Relaxed structures: GeSiO4

In GeSiO4, one Si atom in 4 was replaced by B, Al or In. All runs used one cell of 24 atoms, in which the atoms and the lattice relaxed.

B substituting for Si in GeSiO4 (Cmmm), 1 in 4, relaxed in PBEsol (VASP):
24
Lattice="6.1079 0.0183 0 -0.0184 -6.2056 0 -3.0447 3.0936 -5.5509" pbc="T T T"
O 3.023 -1.178 -5.525
Ge 3.057 3.055 -5.543
O 0.034 -1.933 -5.445
O -1.951 -3.197 -4.166
O 1.679 -3.09 -4.166
B 0.479 -2.388 -4.166
O -1.261 0.01 -4.166
O 1.22 0.017 -4.166
Si 3.047 -0.022 -4.166
O 0.034 -1.933 -2.887
Ge 3.039 -3.151 -2.79
O 3.023 -1.178 -2.808
Ge -0.027 0.08 -2.768
O 3.025 1.105 -2.747
O -0.044 -4.34 -2.633
Si -0.028 -3.192 -1.413
O 1.783 -3.171 -1.413
O 4.283 -3.124 -1.412
Si 3.035 -0.08 -1.369
O 4.846 -0.059 -1.369
O 1.238 -0.031 -1.37
O 3.019 -1.228 -0.148
Ge 3.017 -3.014 -0.014
O 6.07 -1.989 -0.035

In substituting for Si in GeSiO4 (Cmmm), 1 in 4, relaxed in PBEsol (VASP):
{"group": "Immm", "cell": {"a": 6.208, "b": 6.287, "c": 11.429}, "sites": [["Ge", "4i", 0, 0, 0.1248], ["Ge", "4i", 0, 0, 0.3709], ["In", "2d", 0, 0.5, 0], ["O", "4g", 0, 0.1821, 0], ["O", "4h", 0, 0.1958, 0.5], ["O", "8l", 0, 0.2034, 0.2479], ["O", "8m", 0.1823, 0.5, 0.3785], ["O", "8m", 0.2, 0.5, 0.1488], ["Si", "2b", 0, 0.5, 0.5], ["Si", "4j", 0, 0.5, 0.2569]]}
